WTi3Si2Ta2 (Pm)

WTi3Si2Ta2 was modelled from WTi3Si2Ge2 (Pm; itself made from TiSi by substitution) by replacing Ge by Ta.

The geometry is from PBEsol (our DFT code, 420 eV cutoff) under symmetry constraints. Values from the machine-learned potential MACE-MPA-0 follow a separate relaxation.

Computing times, on virtual CPUs of a shared Intel Xeon (Granite Rapids) server
Method | k-points | One run
PBEsol (our DFT code) | 8×12×5 | 2.5 min on 2 CPUs
revTPSS (VASP) | 8×12×5 | not given
MACE-MPA-0 | n/a | under 1 s on 1 CPU
One run is the wall time to compute the 8-atom cell from scratch, at fixed geometry with those k-points, plus any analysis of its bands, orbitals and charges, which differs between methods.

The cell's proportions changed by 24% as it relaxed. The density of states is a broadened average over interpolated bands, and can be 20% or more from the value at the Fermi level itself.

data_WTi3Si2Ta2
_symmetry_space_group_name_H-M 'Pm'
_symmetry_Int_Tables_number 6
_cell_length_a 4.445
_cell_length_b 3.363
_cell_length_c 8.364
_cell_angle_alpha 90
_cell_angle_beta 91.67
_cell_angle_gamma 90
loop_
_atom_site_label
_atom_site_fract_x
_atom_site_fract_y
_atom_site_fract_z
Si1 0.5468 0 0.2527
Si2 0.0571 0.5 0.2515
Ti1 0.0414 0 0.4814
Ti2 0.5572 0.5 0.0192
Ti3 0.0578 0 0.02
Ta1 0.5519 0 0.7457
Ta2 0.0519 0.5 0.7534
W1 0.542 0.5 0.4762

Formation energy (eV/atom): PBEsol gives −0.229, MACE-MPA-0 gives −0.208
Volume per atom (Å³): PBEsol gives 15.62, MACE-MPA-0 gives 15.84
Bulk modulus (GPa): MACE-MPA-0 gives 155
Density of states at E_F (states/eV per atom): PBEsol gives 1.22

It has no band gap in PBEsol, and the states at the Fermi level are mainly Ti d and Ta d.

At 0 K, MACE-MPA-0 finds no imaginary vibration in a supercell of 64 atoms.